Relaxed structures: Mg3ZnO4

Films of Mg3ZnO4 with (010) faces were cut to different thicknesses. Each has the bulk's composition, and bare surfaces. Indices refer to the conventional cell of the ordered crystal (Cm). On the hexagonal axes of the simpler crystal in which Mg and Zn aren't told apart, (010) is of the type {11-20}. The in-plane lattice was held at the bulk's, and all atoms relaxed.

Mg3ZnO4 (Cm), relaxed in HSE06:
{"group": "Cm", "cell": {"a": 11.677, "b": 3.275, "c": 5.658, "beta": 118.97}, "sites": [["Mg", "2a", 0.0034, 0, 0.6722], ["Mg", "2a", 0.2526, 0, 0.588], ["Mg", "2a", 0.2539, 0.5, 0.0848], ["O", "2a", 0.1966, 0, 0.8641], ["O", "2a", 0.2017, 0.5, 0.368], ["O", "2a", 0.4469, 0, 0.7787], ["O", "2a", 0.4482, 0.5, 0.2827], ["Zn", "2a", 0.0059, 0.5, 0.1707]]}

Mg3ZnO4 (Cm), relaxed in r2SCAN+D3(BJ):
{"group": "Cm", "cell": {"a": 11.592, "b": 3.266, "c": 5.639, "beta": 119.08}, "sites": [["Mg", "2a", 0.0028, 0, 0.6721], ["Mg", "2a", 0.2517, 0, 0.5873], ["Mg", "2a", 0.2538, 0.5, 0.0843], ["O", "2a", 0.1968, 0, 0.8647], ["O", "2a", 0.2023, 0.5, 0.3683], ["O", "2a", 0.4469, 0, 0.7791], ["O", "2a", 0.4491, 0.5, 0.2833], ["Zn", "2a", 0.0058, 0.5, 0.1702]]}

The (010) surface of Mg3ZnO4 (Cm), 4.9 Å film, relaxed in HSE06:
24
Lattice="10.2124 0.0015 0 -0.0024 5.6607 0 0 0 16.2831" pbc="T T F"
O 8.177 0.948 6.537
O 3.16 0.952 6.546
O 0.569 4.708 6.529
O 5.68 4.723 6.516
Mg 5.033 0.846 6.63
Mg 7.563 4.808 6.628
Mg 2.46 4.865 6.614
Zn 10.042 0.758 6.705
O 0.563 1.875 8.142
Mg 2.557 1.9 8.142
O 5.669 1.894 8.142
Mg 7.634 1.933 8.142
Mg 0.003 3.744 8.142
O 3.053 3.801 8.142
Zn 5.064 3.792 8.142
O 8.24 3.793 8.142
Zn 10.042 0.758 9.578
Mg 5.033 0.846 9.653
O 8.177 0.948 9.746
O 3.16 0.952 9.737
Mg 7.563 4.808 9.655
Mg 2.46 4.865 9.669
O 0.569 4.708 9.754
O 5.68 4.723 9.767

The (010) surface of Mg3ZnO4 (Cm), 4.9 Å film, relaxed in PBEsol:
24
Lattice="10.1944 0 0 -0.0033 5.6641 0 0 0 16.2831" pbc="T T F"
O 3.157 0.97 6.528
O 8.152 0.952 6.522
O 0.563 4.702 6.511
O 5.657 4.716 6.504
Mg 5.037 0.859 6.623
Mg 7.552 4.796 6.619
Mg 2.465 4.875 6.6
Zn 10.008 0.729 6.733
O 0.56 1.867 8.142
Mg 2.562 1.899 8.142
O 5.659 1.917 8.142
Mg 7.627 1.932 8.142
Mg 0.016 3.744 8.142
O 3.043 3.81 8.142
Zn 5.052 3.812 8.142
O 8.234 3.792 8.142
Zn 10.008 0.729 9.55
Mg 5.037 0.859 9.66
Mg 7.552 4.796 9.664
Mg 2.465 4.875 9.683
O 3.157 0.97 9.755
O 8.152 0.952 9.761
O 0.563 4.702 9.772
O 5.657 4.716 9.779

The (010) surface of Mg3ZnO4 (Cm), 4.9 Å film, relaxed in r2SCAN:
24
Lattice="10.1882 0.0004 0 -0.003 5.6548 0 0 0 16.2831" pbc="T T F"
O 8.151 0.949 6.534
O 3.153 0.957 6.541
O 0.563 4.699 6.524
O 5.661 4.713 6.512
Mg 5.03 0.855 6.62
Mg 7.55 4.79 6.617
Mg 2.46 4.857 6.601
Zn 10.012 0.748 6.72
O 0.562 1.872 8.142
Mg 2.556 1.897 8.142
O 5.653 1.9 8.142
Mg 7.616 1.931 8.142
Mg 0.007 3.739 8.142
O 3.042 3.802 8.142
Zn 5.049 3.796 8.142
O 8.222 3.788 8.142
Zn 10.012 0.748 9.563
Mg 5.03 0.855 9.663
O 8.151 0.949 9.749
O 3.153 0.957 9.742
Mg 7.55 4.79 9.666
Mg 2.46 4.857 9.682
O 0.563 4.699 9.759
O 5.661 4.713 9.771

The (010) surface of Mg3ZnO4 (Cm), 4.9 Å film, relaxed in r2SCAN+D3(BJ):
24
Lattice="10.1366 0.0007 0 -0.0029 5.6376 0 0 0 16.2831" pbc="T T F"
O 3.136 0.96 6.533
O 8.1 0.95 6.527
O 0.554 4.681 6.515
O 5.627 4.691 6.504
Mg 5.013 0.856 6.612
Mg 2.453 4.839 6.593
Mg 7.517 4.769 6.61
Zn 9.963 0.751 6.714
O 0.558 1.864 8.142
Mg 2.549 1.89 8.142
O 5.621 1.893 8.142
Mg 7.578 1.925 8.142
Mg 0.014 3.731 8.142
O 3.019 3.794 8.142
Zn 5.025 3.788 8.142
O 8.181 3.778 8.142
Zn 9.963 0.751 9.569
Mg 5.013 0.856 9.671
O 3.136 0.96 9.75
Mg 2.453 4.839 9.69
Mg 7.517 4.769 9.673
O 8.1 0.95 9.756
O 0.554 4.681 9.768
O 5.627 4.691 9.779

The (010) surface of Mg3ZnO4 (Cm), 6.6 Å film, relaxed in HSE06:
32
Lattice="10.2124 0.0015 0 -0.0024 5.6607 0 0 0 17.9246" pbc="T T F"
O 3.172 0.935 6.538
O 0.55 4.727 6.528
O 5.694 4.711 6.492
O 8.166 0.946 6.572
Mg 2.437 4.867 6.605
Mg 5.043 0.825 6.65
Mg 7.571 4.806 6.661
Zn 10.027 0.771 6.787
Mg 2.545 1.897 8.084
Mg 7.628 1.929 8.15
O 3.054 3.798 8.108
Zn 5.056 3.763 8.051
Mg 10.193 3.761 8.109
O 0.56 1.89 8.174
O 5.655 1.879 8.155
O 8.226 3.792 8.162
Mg 5.088 0.93 9.815
O 3.121 0.961 9.763
O 8.161 0.969 9.817
O 0.547 4.708 9.77
O 5.665 4.721 9.75
Mg 7.65 4.728 9.841
Mg 2.521 4.759 9.775
Zn 10.163 0.934 9.874
Zn 4.92 3.601 11.138
Mg 2.466 1.975 11.263
Mg 7.544 2.038 11.32
Mg 10.148 3.656 11.275
O 0.589 1.88 11.433
O 5.658 1.897 11.396
O 3.059 3.776 11.353
O 8.277 3.767 11.387

The (010) surface of Mg3ZnO4 (Cm), 6.6 Å film, relaxed in PBEsol:
32
Lattice="10.1944 0 0 -0.0033 5.6641 0 0 0 17.9246" pbc="T T F"
O 3.17 0.947 6.509
O 0.532 4.727 6.51
O 5.679 4.698 6.474
Mg 5.049 0.829 6.638
O 8.142 0.952 6.566
Mg 2.432 4.875 6.576
Mg 7.568 4.795 6.653
Zn 9.994 0.752 6.829
Zn 5.044 3.771 8.039
Mg 2.55 1.894 8.075
O 3.043 3.804 8.091
Mg 10.182 3.764 8.112
O 0.557 1.886 8.188
O 5.641 1.891 8.154
Mg 7.619 1.932 8.161
O 8.216 3.795 8.17
O 5.653 4.718 9.737
Mg 5.087 0.932 9.813
O 3.121 0.963 9.755
O 8.142 0.972 9.833
O 0.542 4.723 9.771
Mg 7.646 4.726 9.85
Mg 2.52 4.764 9.763
Zn 10.143 0.939 9.885
Zn 4.895 3.584 11.095
Mg 2.473 1.963 11.272
Mg 7.531 2.043 11.349
Mg 10.144 3.661 11.287
O 5.631 1.895 11.415
O 3.043 3.784 11.358
O 8.266 3.779 11.415
O 0.584 1.866 11.451

The (010) surface of Mg3ZnO4 (Cm), 6.6 Å film, relaxed in r2SCAN:
32
Lattice="10.1882 0.0004 0 -0.003 5.6548 0 0 0 17.9246" pbc="T T F"
O 3.167 0.938 6.53
O 0.539 4.721 6.524
O 5.679 4.699 6.485
Mg 5.042 0.83 6.638
O 8.139 0.947 6.573
Mg 7.563 4.787 6.648
Mg 2.433 4.859 6.585
Zn 9.998 0.765 6.811
Zn 5.042 3.763 8.047
Mg 2.544 1.893 8.082
O 3.042 3.797 8.101
Mg 10.17 3.757 8.113
O 0.558 1.888 8.184
O 5.637 1.881 8.156
Mg 7.609 1.928 8.157
O 8.206 3.789 8.165
O 5.651 4.715 9.74
Mg 5.078 0.93 9.812
O 3.113 0.961 9.759
O 8.138 0.97 9.824
O 0.542 4.708 9.769
Mg 7.637 4.721 9.843
Mg 2.514 4.755 9.767
Zn 10.138 0.935 9.878
Zn 4.902 3.592 11.114
Mg 2.47 1.96 11.276
Mg 7.529 2.032 11.34
Mg 10.135 3.658 11.287
O 0.586 1.871 11.44
O 5.635 1.893 11.401
O 3.044 3.774 11.351
O 8.259 3.766 11.395

The (010) surface of Mg3ZnO4 (Cm), 6.6 Å film, relaxed in r2SCAN+D3(BJ):
32
Lattice="10.1366 0.0007 0 -0.0029 5.6376 0 0 0 17.9246" pbc="T T F"
O 3.151 0.94 6.522
O 0.529 4.701 6.513
O 5.647 4.677 6.476
Mg 5.027 0.832 6.631
O 8.088 0.949 6.567
Mg 2.424 4.842 6.577
Mg 7.53 4.766 6.641
Zn 9.947 0.767 6.805
Zn 5.018 3.754 8.048
Mg 2.537 1.886 8.082
Mg 10.124 3.747 8.112
O 3.021 3.789 8.101
O 0.554 1.879 8.184
O 5.605 1.874 8.158
Mg 7.572 1.922 8.159
O 8.164 3.779 8.166
O 5.621 4.698 9.74
Mg 5.058 0.928 9.813
O 3.097 0.96 9.758
O 8.09 0.971 9.824
O 0.535 4.693 9.767
Mg 2.502 4.74 9.766
Mg 7.604 4.705 9.843
Zn 10.088 0.936 9.877
Zn 4.877 3.585 11.12
Mg 2.464 1.947 11.283
Mg 7.494 2.023 11.348
Mg 10.093 3.651 11.294
O 0.58 1.858 11.448
O 5.599 1.883 11.411
O 3.018 3.768 11.358
O 8.217 3.76 11.403

The (010) surface of Mg3ZnO4 (Cm), 8.2 Å film, relaxed in HSE06:
40
Lattice="10.2124 0.0015 0 -0.0024 5.6607 0 0 0 19.5661" pbc="T T F"
O 8.161 0.938 6.548
O 0.555 4.722 6.533
O 5.683 4.712 6.517
Mg 5.038 0.829 6.649
O 3.168 0.935 6.554
Mg 7.561 4.799 6.648
Mg 2.441 4.863 6.623
Zn 10.025 0.764 6.75
O 0.555 1.888 8.147
Mg 2.542 1.893 8.107
O 5.658 1.89 8.145
Mg 7.627 1.921 8.133
O 3.049 3.792 8.126
Zn 5.052 3.779 8.101
O 8.226 3.784 8.148
Mg 10.199 3.762 8.122
Zn 10.173 0.919 9.783
O 3.097 0.973 9.783
Mg 5.068 0.967 9.783
O 8.168 0.961 9.783
O 0.55 4.692 9.783
Mg 2.543 4.743 9.783
O 5.636 4.731 9.783
Mg 7.625 4.72 9.783
O 0.555 1.888 11.419
O 5.658 1.89 11.421
Mg 7.627 1.921 11.433
O 3.049 3.792 11.44
O 8.226 3.784 11.418
Mg 10.199 3.762 11.444
Mg 2.542 1.893 11.459
Zn 5.052 3.779 11.465
Zn 10.025 0.764 12.816
Mg 5.038 0.829 12.917
Mg 7.561 4.799 12.918
Mg 2.441 4.863 12.944
O 3.168 0.935 13.013
O 8.161 0.938 13.018
O 0.555 4.722 13.033
O 5.683 4.712 13.05

The (010) surface of Mg3ZnO4 (Cm), 8.2 Å film, relaxed in PBEsol:
40
Lattice="10.1944 0 0 -0.0033 5.6641 0 0 0 19.5661" pbc="T T F"
O 3.161 0.95 6.526
O 8.138 0.942 6.529
O 0.545 4.716 6.511
O 5.663 4.703 6.501
Mg 5.039 0.839 6.638
Mg 7.554 4.787 6.632
Mg 2.445 4.869 6.598
Zn 9.991 0.738 6.784
Mg 2.542 1.89 8.1
O 5.648 1.907 8.142
Mg 7.622 1.922 8.13
O 3.039 3.797 8.116
Zn 5.04 3.79 8.096
O 8.217 3.786 8.147
Mg 10.19 3.763 8.121
O 0.547 1.88 8.153
Zn 10.152 0.908 9.783
O 3.093 0.983 9.783
Mg 5.064 0.979 9.783
O 8.153 0.956 9.783
O 0.554 4.699 9.783
O 5.609 4.729 9.783
Mg 7.606 4.716 9.783
Mg 2.554 4.751 9.783
O 0.547 1.88 11.413
O 5.648 1.907 11.424
Mg 7.622 1.922 11.436
O 3.039 3.797 11.45
O 8.217 3.786 11.419
Mg 10.19 3.763 11.445
Mg 2.542 1.89 11.466
Zn 5.04 3.79 11.47
Zn 9.991 0.738 12.782
Mg 5.039 0.839 12.928
Mg 7.554 4.787 12.934
O 3.161 0.95 13.04
O 8.138 0.942 13.037
Mg 2.445 4.869 12.969
O 0.545 4.716 13.055
O 5.663 4.703 13.065

The (010) surface of Mg3ZnO4 (Cm), 8.2 Å film, relaxed in r2SCAN:
40
Lattice="10.1882 0.0004 0 -0.003 5.6548 0 0 0 19.5661" pbc="T T F"
O 3.159 0.938 6.546
O 8.134 0.936 6.546
O 0.548 4.713 6.528
O 5.665 4.702 6.512
Mg 5.034 0.839 6.638
Mg 7.551 4.779 6.633
Mg 2.443 4.853 6.605
Zn 9.995 0.755 6.769
Mg 2.539 1.89 8.106
O 5.644 1.894 8.146
Mg 7.611 1.92 8.135
O 3.039 3.79 8.124
Zn 5.039 3.779 8.102
O 8.208 3.782 8.149
Mg 10.179 3.757 8.125
O 0.552 1.884 8.154
Zn 10.147 0.913 9.783
O 3.088 0.977 9.783
Mg 5.057 0.971 9.783
O 8.148 0.957 9.783
O 0.548 4.69 9.783
Mg 2.542 4.74 9.783
O 5.613 4.724 9.783
Mg 7.603 4.712 9.783
O 0.552 1.884 11.413
O 5.644 1.894 11.42
Mg 7.611 1.92 11.431
O 3.039 3.79 11.442
O 8.208 3.782 11.417
Mg 10.179 3.757 11.441
Mg 2.539 1.89 11.46
Zn 5.039 3.779 11.464
Zn 9.995 0.755 12.797
Mg 5.034 0.839 12.928
Mg 7.551 4.779 12.934
O 3.159 0.938 13.02
O 8.134 0.936 13.02
O 0.548 4.713 13.039
Mg 2.443 4.853 12.962
O 5.665 4.702 13.055

The (010) surface of Mg3ZnO4 (Cm), 8.2 Å film, relaxed in r2SCAN+D3(BJ):
40
Lattice="10.1366 0.0007 0 -0.0029 5.6376 0 0 0 19.5661" pbc="T T F"
O 3.143 0.941 6.539
O 8.086 0.94 6.54
O 0.54 4.693 6.52
O 5.632 4.682 6.504
Mg 5.017 0.84 6.633
Mg 2.435 4.835 6.599
Mg 7.518 4.76 6.629
Zn 9.946 0.757 6.768
Mg 2.53 1.882 8.106
O 5.611 1.886 8.148
Mg 7.574 1.914 8.137
Mg 10.132 3.747 8.126
O 3.017 3.781 8.124
Zn 5.015 3.77 8.104
O 0.546 1.875 8.153
O 8.167 3.771 8.151
Zn 10.098 0.912 9.783
O 3.071 0.975 9.783
Mg 5.034 0.968 9.783
O 8.103 0.956 9.783
O 0.544 4.674 9.783
Mg 2.532 4.726 9.783
O 5.583 4.708 9.783
Mg 7.568 4.696 9.783
O 0.546 1.875 11.413
O 5.611 1.886 11.418
Mg 7.574 1.914 11.429
Mg 10.132 3.747 11.44
O 3.017 3.781 11.442
O 8.167 3.771 11.415
Mg 2.53 1.882 11.46
Zn 5.015 3.77 11.462
Zn 9.946 0.757 12.798
Mg 5.017 0.84 12.933
Mg 7.518 4.76 12.937
O 3.143 0.941 13.027
O 8.086 0.94 13.026
O 0.54 4.693 13.046
Mg 2.435 4.835 12.967
O 5.632 4.682 13.062
